Relaxed structures: ScGe2BiSe5

In ScGe2BiSe5, every Sc atom was replaced by Ga, In or Sb. Each began in the structure of ScGe2BiSe5, and the atoms and the lattice relaxed within its symmetry.

GaGe2BiSe5 (P3m1), relaxed in rev-vdW-DF2 (VASP):
{"group": "P3m1", "cell": {"a": 3.92, "c": 16.496}, "sites": [["Bi", "1c", "2/3", "1/3", 0.8958], ["Ga", "1b", "1/3", "2/3", 0.1217], ["Ge", "1a", 0, 0, 0.3312], ["Ge", "1a", 0, 0, 0.6564], ["Se", "1a", 0, 0, 0.0197], ["Se", "1b", "1/3", "2/3", 0.4115], ["Se", "1b", "1/3", "2/3", 0.7899], ["Se", "1c", "2/3", "1/3", 0.1978], ["Se", "1c", "2/3", "1/3", 0.576]]}

SbGe2BiSe5 (P3m1), relaxed in rev-vdW-DF2 (VASP):
{"group": "P3m1", "cell": {"a": 4.012, "c": 16.745}, "sites": [["Bi", "1c", "2/3", "1/3", 0.8847], ["Ge", "1a", 0, 0, 0.3433], ["Ge", "1a", 0, 0, 0.6542], ["Sb", "1b", "1/3", "2/3", 0.1183], ["Se", "1a", 0, 0, 0.0046], ["Se", "1b", "1/3", "2/3", 0.4199], ["Se", "1b", "1/3", "2/3", 0.7838], ["Se", "1c", "2/3", "1/3", 0.2138], ["Se", "1c", "2/3", "1/3", 0.5775]]}

GaGe2BiSe5 (P3m1), held on the lattice of ScGe2BiSe5, relaxed in rev-vdW-DF2 (VASP):
{"group": "P3m1", "cell": {"a": 3.905, "c": 17.136}, "sites": [["Bi", "1c", "2/3", "1/3", 0.898], ["Ga", "1b", "1/3", "2/3", 0.1183], ["Ge", "1a", 0, 0, 0.3304], ["Ge", "1a", 0, 0, 0.6583], ["Se", "1a", 0, 0, 0.0187], ["Se", "1b", "1/3", "2/3", 0.4088], ["Se", "1b", "1/3", "2/3", 0.7956], ["Se", "1c", "2/3", "1/3", 0.1918], ["Se", "1c", "2/3", "1/3", 0.5801]]}
